Relaxed structures: FeRu3Zn2Ge2

In FeRu3Zn2Ge2, every Ge atom was replaced by Si or Pb. Each began in the structure of FeRu3Zn2Ge2, and the atoms and the lattice relaxed within its symmetry.

FeRu3Zn2Pb2 (I4mm), held on the lattice of FeRu3Zn2Ge2, spin-polarized, relaxed in PBE (VASP):
{"group": "I4mm", "cell": {"a": 4.278, "c": 11.969}, "sites": [["Fe", "2a", 0, 0, 0.107], ["Pb", "4b", 0, 0.5, 0.249], ["Ru", "2a", 0, 0, 0.3834], ["Ru", "2a", 0, 0, 0.6163], ["Ru", "2a", 0, 0, 0.8918], ["Zn", "4b", 0, 0.5, 0.0018]]}
